Relaxed structures: Sr2MgMoO6

In Sr2MgMoO6, one O atom in 18 (site 1 of 3) was replaced by P, As or Se. All runs used one cell of 30 atoms, in which the atoms and the lattice relaxed.

P substituting for O (site 1 of 3) in Sr2MgMoO6 (P-1), 1 in 18, spin-polarized, relaxed in PBEsol:
30
Lattice="2.7847 2.7796 -4.0189 5.7975 -5.7869 0.0019 -8.4413 -2.6386 -3.9775" pbc="T T T"
Sr -2.842 0.032 -6.122
Sr 0.042 -2.887 -6.024
O -2.737 -2.809 -6.04
O 0.042 -5.608 -5.915
O -0.219 0.356 -5.947
Sr -2.656 -5.521 -5.807
Sr -5.399 -2.589 -5.77
O -4.122 -1.068 -4.195
O -0.968 -1.581 -4.107
P 1.749 -1.136 -4.136
O -1.034 -7.203 -4.02
Mo 0.151 -5.658 -3.968
O 3.913 -4.828 -4.015
O 1.269 -4.142 -3.999
O -4.372 -4.036 -3.966
Mg 3.073 -3.101 -4.003
Mg 8.52 -2.969 -4.017
Mo 5.691 -0.187 -4.003
Mo -0.157 0.233 -4.011
O 4.133 0.999 -4.019
O -3.926 -6.672 -3.931
Mg -2.726 -2.717 -3.947
O 4.67 -1.79 -3.929
O 0.96 1.699 -3.926
O -1.395 -4.474 -3.818
Sr 0.231 -2.647 -2.236
O 0.317 -5.875 -2.108
O -0.255 0.111 -2.083
Sr 2.916 -5.691 -1.991
O 2.929 -3.042 -1.882

P substituting for O (site 1 of 3) in Sr2MgMoO6 (P-1), 1 in 18, spin-polarized, relaxed in r2SCAN:
30
Lattice="2.7944 2.78 -4.0281 5.862 -5.826 0.006 -8.5024 -2.6207 -3.9959" pbc="T T T"
O -2.77 -2.805 -6.062
Sr -2.885 0.044 -6.133
Sr 0.019 -2.857 -6.046
O -0.213 0.307 -5.961
O 0.084 -5.652 -5.933
Sr -2.67 -5.545 -5.84
Sr -5.439 -2.592 -5.771
O -4.165 -1.064 -4.181
O -1.035 -1.556 -4.094
P 1.759 -1.15 -4.108
O -1.034 -7.206 -4.03
Mo 0.165 -5.671 -3.985
O 4.001 -4.794 -4.034
O 1.301 -4.162 -4.025
O -4.371 -4.058 -3.972
Mg 3.107 -3.105 -4.015
Mg 8.578 -2.988 -4.021
Mg -2.763 -2.716 -3.968
Mo 5.733 -0.214 -4.016
Mo -0.172 0.215 -4.024
O 4.201 0.991 -4.049
O 0.982 1.663 -3.951
O -3.949 -6.699 -3.921
O -1.367 -4.472 -3.853
O 4.72 -1.812 -3.95
Sr 0.201 -2.681 -2.244
O 0.33 -5.868 -2.125
O -0.268 0.123 -2.09
Sr 2.957 -5.737 -2.014
O 2.998 -3.072 -1.88

As substituting for O (site 1 of 3) in Sr2MgMoO6 (P-1), 1 in 18, spin-polarized, relaxed in PBEsol:
30
Lattice="2.8043 2.7686 -4.0151 5.8916 -5.8261 -0.0037 -8.5163 -2.5984 -3.9642" pbc="T T T"
Sr -2.904 0.053 -6.116
Sr 0.017 -2.872 -6.004
O -2.72 -2.82 -6.02
O 0.064 -5.639 -5.915
O -0.297 0.333 -5.92
Sr -2.641 -5.514 -5.791
Sr -5.398 -2.564 -5.723
As 1.845 -1.078 -4.21
O -4.163 -1.045 -4.193
O -1.016 -1.571 -4.057
O -0.998 -7.222 -4.01
Mo 0.177 -5.664 -3.963
O 3.96 -4.844 -3.99
O 1.307 -4.151 -4.033
Mg 3.14 -3.118 -4.005
Mg 8.599 -3.006 -4.012
Mo 5.773 -0.23 -3.997
Mo -0.23 0.233 -3.997
O 4.219 0.951 -4.006
O -3.919 -6.66 -3.936
O -4.376 -4.031 -3.948
Mg -2.749 -2.7 -3.919
O 4.77 -1.836 -3.923
O 0.889 1.709 -3.926
O -1.361 -4.493 -3.806
Sr 0.377 -2.59 -2.276
O 0.389 -5.891 -2.115
O -0.246 0.071 -2.076
Sr 2.961 -5.734 -1.987
O 2.974 -3.061 -1.887

As substituting for O (site 1 of 3) in Sr2MgMoO6 (P-1), 1 in 18, spin-polarized, relaxed in r2SCAN:
30
Lattice="2.8046 2.7735 -4.0384 5.9351 -5.8665 0.0055 -8.5512 -2.582 -3.9964" pbc="T T T"
Sr -2.92 0.06 -6.155
O -2.761 -2.799 -6.065
Sr 0.004 -2.827 -6.055
O -0.259 0.302 -5.96
O 0.11 -5.687 -5.944
Sr -2.661 -5.532 -5.831
Sr -5.425 -2.57 -5.73
O -4.189 -1.038 -4.187
O 4.021 -4.842 -4.051
O 1.336 -4.168 -4.069
O -1.042 -1.553 -4.073
As 1.836 -1.106 -4.128
O 4.268 0.941 -4.067
O -0.998 -7.224 -4.026
Mo 0.194 -5.681 -3.997
O -4.365 -4.052 -3.971
Mg 3.164 -3.138 -4.029
Mg 8.624 -3.008 -4.027
Mg -2.772 -2.694 -3.959
O 4.797 -1.862 -3.951
Mo 5.787 -0.257 -4.026
Mo -0.22 0.24 -4.019
O 0.924 1.693 -3.959
O -3.93 -6.682 -3.909
O -1.331 -4.482 -3.851
Sr 0.27 -2.696 -2.303
O 0.392 -5.871 -2.139
O -0.299 0.144 -2.093
Sr 2.996 -5.775 -2.021
O 3.052 -3.121 -1.882

Se substituting for O (site 1 of 3) in Sr2MgMoO6 (P-1), 1 in 18, relaxed in PBEsol:
30
Lattice="2.8305 2.769 -4.0015 5.9333 -5.8284 -0.012 -8.5676 -2.593 -3.9274" pbc="T T T"
Sr -2.946 0.051 -6.075
O -2.715 -2.817 -5.983
Sr 0.022 -2.783 -5.97
O 0.092 -5.708 -5.892
O -0.274 0.243 -5.866
Sr -2.67 -5.491 -5.758
Sr -5.422 -2.592 -5.667
Se 1.898 -1.009 -4.158
O 1.338 -4.175 -4.058
O -4.176 -1.063 -4.134
O -1.001 -7.212 -3.968
Mo 0.185 -5.675 -3.957
O 4.017 -4.774 -3.954
Mg 3.129 -3.07 -4.006
Mg 8.643 -3.012 -4.007
O -1.094 -1.544 -4.012
Mo 5.83 -0.226 -3.995
Mo -0.289 0.219 -3.964
O 4.375 1.017 -4.006
O -3.929 -6.668 -3.9
O -4.332 -4.056 -3.919
Mg -2.777 -2.7 -3.9
O 4.808 -1.812 -3.926
O 0.807 1.724 -3.894
O -1.32 -4.477 -3.795
Sr 0.381 -2.643 -2.318
O 0.414 -5.874 -2.102
O -0.227 0.006 -2.064
Sr 2.964 -5.744 -1.977
O 3.013 -3.066 -1.899

Se substituting for O (site 1 of 3) in Sr2MgMoO6 (P-1), 1 in 18, relaxed in r2SCAN:
30
Lattice="2.8311 2.7774 -4.0058 5.9865 -5.8927 -0.0075 -8.6082 -2.5816 -3.9456" pbc="T T T"
Sr -2.982 0.058 -6.083
O -2.745 -2.823 -6.004
Sr 0.001 -2.77 -5.986
O 0.144 -5.769 -5.903
O -0.246 0.215 -5.875
Sr -2.685 -5.519 -5.783
Sr -5.465 -2.598 -5.673
O -4.212 -1.077 -4.121
Se 1.889 -1.064 -4.128
O -1.001 -7.244 -3.98
Mo 0.198 -5.718 -3.967
O 4.1 -4.786 -3.98
O 1.387 -4.246 -4.042
Mg 3.157 -3.111 -4.012
Mg 8.673 -3.027 -4.003
O -1.143 -1.517 -4.005
Mo 5.855 -0.256 -4.006
Mo -0.283 0.231 -3.973
O 4.423 0.997 -4.041
O -3.939 -6.711 -3.885
O -4.325 -4.09 -3.93
Mg -2.815 -2.689 -3.922
O 4.838 -1.841 -3.946
O 0.83 1.722 -3.913
O -1.282 -4.494 -3.828
Sr 0.332 -2.689 -2.317
O 0.414 -5.919 -2.11
O -0.231 0.034 -2.07
Sr 2.995 -5.803 -2.006
O 3.084 -3.117 -1.899
